Relaxed structures: Sn2GeSe6

Biaxial strain was applied to Sn2GeSe6 in the (0001) plane. Positive strain is tensile. The atoms and the rest of the lattice relaxed, so that the only stress is the imposed one.

Sn2GeSe6 (P-31m), relaxed in r2SCAN+D3(BJ) (VASP):
{"group": "P-31m", "cell": {"a": 6.497, "c": 6.217}, "sites": [["Ge", "1a", 0, 0, 0], ["Se", "6k", 0, 0.3182, 0.2484], ["Sn", "2c", "1/3", "2/3", 0]]}

Sn2GeSe6 (P-31m), relaxed in rev-vdW-DF2 (Quantum ESPRESSO):
{"group": "P-31m", "cell": {"a": 6.561, "c": 6.126}, "sites": [["Ge", "1a", 0, 0, 0], ["Se", "6k", 0, 0.3185, 0.2563], ["Sn", "2c", "1/3", "2/3", 0]]}

Sn2GeSe6 (P-31m), relaxed in LDA (CP2K):
{"group": "P-31m", "cell": {"a": 6.454, "c": 5.945}, "sites": [["Ge", "1a", 0, 0, 0], ["Se", "6k", 0, 0.3185, 0.2593], ["Sn", "2c", "1/3", "2/3", 0]]}

Sn2GeSe6 (P-31m), -1.2% biaxial strain in the (0001) plane, relaxed in r2SCAN+D3(BJ) (VASP):
{"group": "P-31m", "cell": {"a": 6.42, "c": 6.274}, "sites": [["Ge", "1a", 0, 0, 0], ["Se", "6k", 0, 0.3181, 0.2482], ["Sn", "2c", "1/3", "2/3", 0]]}

Sn2GeSe6 (P-31m), -1.2% biaxial strain in the (0001) plane, relaxed in rev-vdW-DF2 (Quantum ESPRESSO):
{"group": "P-31m", "cell": {"a": 6.482, "c": 6.204}, "sites": [["Ge", "1a", 0, 0, 0], ["Se", "6k", 0, 0.3182, 0.2552], ["Sn", "2c", "1/3", "2/3", 0]]}

Sn2GeSe6 (P-31m), -1.2% biaxial strain in the (0001) plane, relaxed in LDA (CP2K):
{"group": "P-31m", "cell": {"a": 6.377, "c": 6.031}, "sites": [["Ge", "1a", 0, 0, 0], ["Se", "6k", 0, 0.3181, 0.2576], ["Sn", "2c", "1/3", "2/3", 0]]}

Sn2GeSe6 (P-31m), +1.2% biaxial strain in the (0001) plane, relaxed in r2SCAN+D3(BJ) (VASP):
{"group": "P-31m", "cell": {"a": 6.576, "c": 6.158}, "sites": [["Ge", "1a", 0, 0, 0], ["Se", "6k", 0, 0.3184, 0.2486], ["Sn", "2c", "1/3", "2/3", 0]]}

Sn2GeSe6 (P-31m), +1.2% biaxial strain in the (0001) plane, relaxed in rev-vdW-DF2 (Quantum ESPRESSO):
{"group": "P-31m", "cell": {"a": 6.64, "c": 6.045}, "sites": [["Ge", "1a", 0, 0, 0], ["Se", "6k", 0, 0.3188, 0.2577], ["Sn", "2c", "1/3", "2/3", 0]]}

Sn2GeSe6 (P-31m), +1.2% biaxial strain in the (0001) plane, relaxed in LDA (CP2K):
{"group": "P-31m", "cell": {"a": 6.531, "c": 5.804}, "sites": [["Ge", "1a", 0, 0, 0], ["Se", "6k", 0, 0.3195, 0.2639], ["Sn", "2c", "1/3", "2/3", 0]]}

Sn2GeSe6 (P-31m), +2.4% biaxial strain in the (0001) plane, relaxed in r2SCAN+D3(BJ) (VASP):
{"group": "P-31m", "cell": {"a": 6.654, "c": 6.09}, "sites": [["Ge", "1a", 0, 0, 0], ["Se", "6k", 0, 0.3186, 0.2493], ["Sn", "2c", "1/3", "2/3", 0]]}

Sn2GeSe6 (P-31m), +2.4% biaxial strain in the (0001) plane, relaxed in rev-vdW-DF2 (Quantum ESPRESSO):
{"group": "P-31m", "cell": {"a": 6.719, "c": 5.912}, "sites": [["Ge", "1a", 0, 0, 0], ["Se", "6k", 0, 0.32, 0.2615], ["Sn", "2c", "1/3", "2/3", 0]]}

Sn2GeSe6 (P-31m), +2.4% biaxial strain in the (0001) plane, relaxed in LDA (CP2K):
{"group": "P-31m", "cell": {"a": 6.609, "c": 5.605}, "sites": [["Ge", "1a", 0, 0, 0], ["Se", "6k", 0, 0.3218, 0.2712], ["Sn", "2c", "1/3", "2/3", 0]]}

Sn2GeSe6 (P-31m), +2.4% biaxial strain in the (0001) plane, other dimensions held, relaxed in r2SCAN+D3(BJ) (VASP):
{"group": "P-31m", "cell": {"a": 6.654, "c": 6.216}, "sites": [["Ge", "1a", 0, 0, 0], ["Se", "6k", 0, 0.3184, 0.2447], ["Sn", "2c", "1/3", "2/3", 0]]}

Sn2GeSe6 (P-31m), +2.4% biaxial strain in the (0001) plane, other dimensions held, relaxed in rev-vdW-DF2 (Quantum ESPRESSO):
{"group": "P-31m", "cell": {"a": 6.719, "c": 6.128}, "sites": [["Ge", "1a", 0, 0, 0], ["Se", "6k", 0, 0.3188, 0.2528], ["Sn", "2c", "1/3", "2/3", 0]]}

Sn2GeSe6 (P-31m), +2.4% biaxial strain in the (0001) plane, other dimensions held, relaxed in LDA (CP2K):
{"group": "P-31m", "cell": {"a": 6.609, "c": 5.947}, "sites": [["Ge", "1a", 0, 0, 0], ["Se", "6k", 0, 0.3188, 0.2559], ["Sn", "2c", "1/3", "2/3", 0]]}
